Relaxed structures: Al5PAs4

In Al5PAs4, one Al atom in 25 (site 3 of 3) was replaced by Be, Sn or Pb. All runs used one cell of 50 atoms, in which the atoms and the lattice relaxed.

Be substituting for Al (site 3 of 3) in Al5PAs4 (I-4m2), 1 in 25, relaxed in PBEsol (VASP):
{"group": "I-4", "cell": {"a": 8.874, "c": 28.138}, "sites": [["Al", "4e", 0, 0, 0.2026], ["Al", "4e", 0, 0, 0.3988], ["Al", "8g", 0.0959, 0.7029, 0.1], ["Al", "8g", 0.0992, 0.6997, 0.2975], ["Al", "8g", 0.0997, 0.6998, 0.7025], ["Al", "8g", 0.101, 0.7048, 0.9001], ["Al", "8g", 0.1056, 0.6977, 0.4992], ["As", "4f", 0, 0.5, 0.1511], ["As", "4f", 0, 0.5, 0.5506], ["As", "8g", 0.093, 0.1858, 0.0471], ["As", "8g", 0.0988, 0.2013, 0.4496], ["As", "8g", 0.1001, 0.2, 0.8483], ["As", "8g", 0.1013, 0.201, 0.6515], ["Be", "2a", 0, 0, 0], ["P", "2d", 0, 0.5, 0.75], ["P", "8g", 0.1003, 0.2001, 0.25]]}

Sn substituting for Al (site 3 of 3) in Al5PAs4 (I-4m2), 1 in 25, relaxed in PBEsol (VASP):
{"group": "I-4", "cell": {"a": 8.936, "c": 28.196}, "sites": [["Al", "4e", 0, 0, 0.2035], ["Al", "4e", 0, 0, 0.3979], ["Al", "8g", 0.0957, 0.702, 0.5009], ["Al", "8g", 0.0984, 0.6961, 0.8968], ["Al", "8g", 0.1001, 0.7002, 0.7035], ["Al", "8g", 0.1007, 0.7002, 0.2965], ["Al", "8g", 0.1037, 0.698, 0.103], ["As", "4f", 0, 0.5, 0.153], ["As", "4f", 0, 0.5, 0.551], ["As", "8g", 0.0992, 0.1993, 0.6528], ["As", "8g", 0.0999, 0.1998, 0.8472], ["As", "8g", 0.1003, 0.1993, 0.4489], ["As", "8g", 0.106, 0.2118, 0.0538], ["P", "2d", 0, 0.5, 0.75], ["P", "8g", 0.0997, 0.2, 0.25], ["Sn", "2a", 0, 0, 0]]}

Pb substituting for Al (site 3 of 3) in Al5PAs4 (I-4m2), 1 in 25, spin-polarized, relaxed in PBEsol (VASP):
{"group": "I-4", "cell": {"a": 8.959, "c": 28.354}, "sites": [["Al", "4e", 0, 0, 0.2029], ["Al", "4e", 0, 0, 0.3982], ["Al", "8g", 0.0928, 0.7012, 0.5], ["Al", "8g", 0.1014, 0.7008, 0.2963], ["Al", "8g", 0.1014, 0.6954, 0.8967], ["Al", "8g", 0.1015, 0.7002, 0.7035], ["Al", "8g", 0.1023, 0.6958, 0.1035], ["As", "4f", 0, 0.5, 0.1545], ["As", "4f", 0, 0.5, 0.551], ["As", "8g", 0.0971, 0.1988, 0.6534], ["As", "8g", 0.0997, 0.2, 0.8475], ["As", "8g", 0.1043, 0.198, 0.449], ["As", "8g", 0.1109, 0.2229, 0.0566], ["P", "2d", 0, 0.5, 0.75], ["P", "8g", 0.0996, 0.1994, 0.2499], ["Pb", "2a", 0, 0, 0]]}
